Relaxed structures: Ba2SrHf3O9

In Ba2SrHf3O9, one O atom in 18 (site 4 of 4) was replaced by N, F or Cl. All runs used one cell of 30 atoms, in which the atoms and the lattice relaxed.

N substituting for O (site 4 of 4) in Ba2SrHf3O9 (Cmmm), 1 in 18, spin-polarized, relaxed in PBE:
{"group": "C2/m", "cell": {"a": 11.867, "b": 8.401, "c": 9.396, "beta": 109.19}, "sites": [["Ba", "8j", 0.1657, 0.2509, 0.6663], ["Hf", "4i", 0.0818, 0.5, 0.3289], ["Hf", "4i", "1/12", 0, 0.3272], ["Hf", "4i", 0.2497, 0, 0.9983], ["N", "2c", 0, 0, 0.5], ["O", "2d", 0, 0.5, 0.5], ["O", "4e", 0.25, 0.25, 0], ["O", "4i", 0.0901, 0.5, 0.8251], ["O", "4i", 0.0924, 0, 0.8138], ["O", "4i", 0.1477, 0, 0.1428], ["O", "4i", 0.1517, 0.5, 0.1516], ["O", "4i", 0.2492, 0, 0.4996], ["O", "8j", 0.0851, 0.2511, 0.3201], ["Sr", "4g", 0, 0.2543, 0]]}

F substituting for O (site 4 of 4) in Ba2SrHf3O9 (Cmmm), 1 in 18, relaxed in PBE:
{"group": "C2/m", "cell": {"a": 11.864, "b": 8.402, "c": 9.403, "beta": 109.09}, "sites": [["Ba", "8j", 0.1673, 0.2517, 0.6701], ["F", "2c", 0, 0, 0.5], ["Hf", "4i", 0.0824, 0.5, 0.3335], ["Hf", "4i", 0.0858, 0, 0.318], ["Hf", "4i", 0.2498, 0.5, 0.0044], ["O", "2d", 0, 0.5, 0.5], ["O", "4e", 0.25, 0.25, 0], ["O", "4i", 0.0877, 0.5, 0.8287], ["O", "4i", 0.0912, 0, 0.815], ["O", "4i", 0.1518, 0.5, 0.1542], ["O", "4i", 0.1535, 0, 0.15], ["O", "4i", 0.2461, 0, 0.5004], ["O", "8j", 0.0813, 0.2485, 0.329], ["Sr", "4g", 0, 0.2661, 0]]}

Cl substituting for O (site 4 of 4) in Ba2SrHf3O9 (Cmmm), 1 in 18, spin-polarized, relaxed in PBE:
{"group": "C2/m", "cell": {"a": 12.081, "b": 8.386, "c": 9.615, "beta": 110.31}, "sites": [["Ba", "8j", 0.1691, 0.26, 0.6784], ["Cl", "2c", 0, 0, 0.5], ["Hf", "4i", 0.0869, 0.5, 0.3347], ["Hf", "4i", 0.094, 0, 0.3041], ["Hf", "4i", 0.2491, 0.5, 0.0089], ["O", "2d", 0, 0.5, 0.5], ["O", "4e", 0.25, 0.25, 0], ["O", "4i", 0.0775, 0, 0.843], ["O", "4i", 0.0777, 0.5, 0.8442], ["O", "4i", 0.1727, 0.5, 0.1735], ["O", "4i", 0.1777, 0, 0.1605], ["O", "4i", 0.247, 0.5, 0.5122], ["O", "8j", 0.0862, 0.2496, 0.3165], ["Sr", "4g", 0, 0.2685, 0]]}
